Tetragonal Hf2Ni2GaBi from first principles

This crystal was derived from Hf2Pt2GaBi (I-42d) by rearranging the Ga and Bi atoms into a pattern of space group P-4m2, then replacing Pt by Ni.

Method
We optimised the atoms and lattice with plane-wave r2SCAN in VASP, keeping the symmetry. We then ran G0W0@HSE06 (VASP) on the result. For comparison we relaxed it with PBEsol (VASP).

Computing times, on virtual CPUs of a shared AMD EPYC server
Method | k-points | One run
r2SCAN (VASP) | 5×5×4 | not given
r2SCAN (GPAW) | 5×5×4 | 11 min on 2 CPUs
PBEsol (VASP) | 5×5×4 | not given
SCAN (GPAW) | 5×5×4 | 8 min on 2 CPUs
CAM-B3LYP (VASP) | 3×3×2 | not given
HSE06 (VASP) | 4×4×3 | not given
G0W0@HSE06 (VASP) | 3×3×2 | not given
QSGW (VASP) | 2×2×2 | not given
PBEsol+DMFT (w2dynamics) | 10×10×8 | not given
One run is the wall time to compute the 6-atom cell from scratch, at fixed geometry with those k-points, plus any analysis of its bands, orbitals and charges, which differs between methods. Semilocal runs correct the energies, forces and stresses of HSE06 (VASP) for a coarse k-mesh, and a single run's time leaves them out. DMFT's k-points and times are for primitive cells, which can have fewer atoms, and one run covers its bands and all the iterations of its loop.

The G0W0@HSE06 gap is rough, as its basis and k-mesh aren't fully converged. The properties listed below are for a state with no moment on Ni. Spin-orbit coupling is left out of the properties listed below, though the crystal holds Bi.

Structure
The crystal is tetragonal, P-4m2 (No. 115), with a = 4.259 Å, c = 6.010 Å. Its sites are Ga 1c (1/2, 1/2, 1/2); Bi 1a (0, 0, 0); Hf 1b (1/2, 1/2, 0), 1d (0, 0, 1/2); Ni 2g (1/2, 0, 0.257).

Properties
Band gap (eV): r2SCAN gives 0.32, G0W0@HSE06 gives 0.72, PBEsol gives 0.15
Formation energy (eV/atom): r2SCAN gives −0.513, PBEsol gives −0.495
Volume per atom (Å³): r2SCAN gives 18.17, PBEsol gives 17.89
Bulk modulus (GPa): r2SCAN gives 136, PBEsol gives 136

In r2SCAN the gap is nearly direct; the valence edge is mainly Hf d; the conduction edge is mainly Ni d and Hf d. QSGW tends to overestimate gaps. The self-consistent QSGW in the program VASP gives a band gap of 0.40 eV. CAM-B3LYP typically makes a semiconductor's gap 2.5 eV too wide. The hybrid CAM-B3LYP in the program VASP disagrees on the band gap, giving 2.42 eV. BLYP in the program Quantum ESPRESSO disagrees on the volume per atom, giving 19.66 Å³. Dynamical mean-field theory (PBEsol+DMFT in w2dynamics; U = 8.5 eV and J = 0.93 eV on Ni d) describes the paramagnet at 600 K. Such results depend on U and J. The paramagnet is a semimetal, or has a gap too narrow to survive at this temperature. It has no large unscreened d moment.

Stability
At 0 K, PBEsol finds no imaginary vibration at the zone centre.